Crystal record: TiIrCu2 (P4/nmm)

This crystal was derived from TiNiCu2 (P4/nmm) by replacing Ni by Ir.

The geometry is from r2SCAN (our DFT code, 500 eV cutoff) under symmetry constraints. Values from the hybrid HSE06 (our DFT code), PBEsol (our DFT code) and the machine-learned potential MACE-MPA-0 follow a separate relaxation.

Computing times, on virtual CPUs of a shared AMD EPYC server
Method | k-points | One run
r2SCAN (our DFT code) | 11×11×3 | 53 s on 1 CPU
r2SCAN (GPAW) | 11×11×3 | not given
PBEsol (our DFT code) | 11×11×3 | 35 s on 1 CPU
r2SCAN (our DFT code, second run) | 11×11×3 | 22 s on 1 CPU
HSE06 (our DFT code) | 9×9×3 | 44 s on 4 CPUs
MACE-MPA-0 | n/a | under 1 s on 1 CPU
One run is the wall time to compute the 8-atom cell from scratch, at fixed geometry with those k-points, plus any analysis of its bands, orbitals and charges, which differs between methods.

HSE06 tends to make a metal's bands too wide and its moments too large, so a GGA is often nearer to measurement. The density of states is a broadened average over interpolated bands, and can be 20% or more from the value at the Fermi level itself.

Property | r2SCAN | HSE06 | PBEsol | MACE-MPA-0
Formation energy (eV/atom) | −0.343 | −0.368 | −0.302 | −0.334
Volume per atom (Å³) | 13.41 | 13.56 | 13.20 | 13.80
Density of states at E_F (states/eV per atom) | 0.57 | 0.45 | 0.60 | n/a
Highest phonon at Γ (cm⁻¹) | n/a | n/a | 297 | 266

It has no band gap in r2SCAN, and the states at the Fermi level are mainly Ti d and Ir d. It has none in HSE06 either.

At 0 K, PBEsol finds it unstable against strain.

The crystal is tetragonal (P4/nmm). Its primitive cell in POSCAR format:
TiIrCu2
1.0
3.1303 0 0
0 3.1303 0
0 0 10.9468
Ti Ir Cu
2 2 4
Direct
0.5 0 0.1889
0 0.5 0.8111
0.5 0 0.693
0 0.5 0.307
0.5 0 0.4491
0 0.5 0.5509
0.5 0 0.9471
0 0.5 0.0529